SrCaHf2O6 (Fm-3m)

SrCaHf2O6 was built from SrCaTi2O6 (Fm-3m; itself made from SrTiO3 by substitution) by replacing Ti by Hf.

Method
The geometry is from PBEsol (Quantum ESPRESSO, 80 Ry cutoff) under symmetry constraints. Single-point runs followed with the hybrid HSE03 (VASP). Values from the machine-learned potential MACE-MPA-0 and SCAN (VASP) follow a separate relaxation.

Computing times, on virtual CPUs of a shared server
Method | k-points | One run
PBEsol (Quantum ESPRESSO) | 6×6×6 | 3.4 min on 2 CPUs
SCAN (VASP) | 6×6×6 | not given
HSE03 (VASP) | 3×3×3 | not given
MACE-MPA-0 | n/a | under 1 s on 1 CPU
One run is the wall time to compute the 10-atom cell from scratch, at fixed geometry with those k-points, plus any analysis of its bands, orbitals and charges, which differs between methods.

A machine-learned potential finds that this structure, once disturbed, distorts and gains at least 87 meV per atom.

Properties
Property | PBEsol | HSE03 | MACE-MPA-0 | SCAN
Band gap (eV) | 3.72 | 5.03 | n/a | 4.26
Formation energy (eV/atom) | −3.364 | n/a | −3.464 | −3.666
Volume per atom (Å³) | 13.54 | n/a | 14.00 | 13.53
Bulk modulus (GPa) | n/a | n/a | 167 | n/a
Harmonic-mean electron mass (m_e) | 0.482 | n/a | n/a | 0.494

In PBEsol the gap is direct; the valence edge is mainly O p; the conduction edge is mainly Hf d.

Stability
At 0 K, MACE-MPA-0 finds it unstable, with imaginary vibration at the zone centre (down to 206i cm⁻¹).

Structure
The crystal is cubic (Fm-3m). Its primitive cell in extended XYZ format, in Å:
10
Lattice="0 4.0755 4.0755 4.0755 0 4.0755 4.0755 4.0755 0" pbc="T T T"
O 2.038 0 2.038
O 2.038 2.038 0
O 0 2.038 2.038
O 2.038 4.076 2.038
O 2.038 2.038 4.076
O 4.076 2.038 2.038
Ca 0 0 0
Hf 2.038 2.038 2.038
Hf 6.113 6.113 6.113
Sr 4.076 4.076 4.076

Hf has 6 O at 2.04 Å.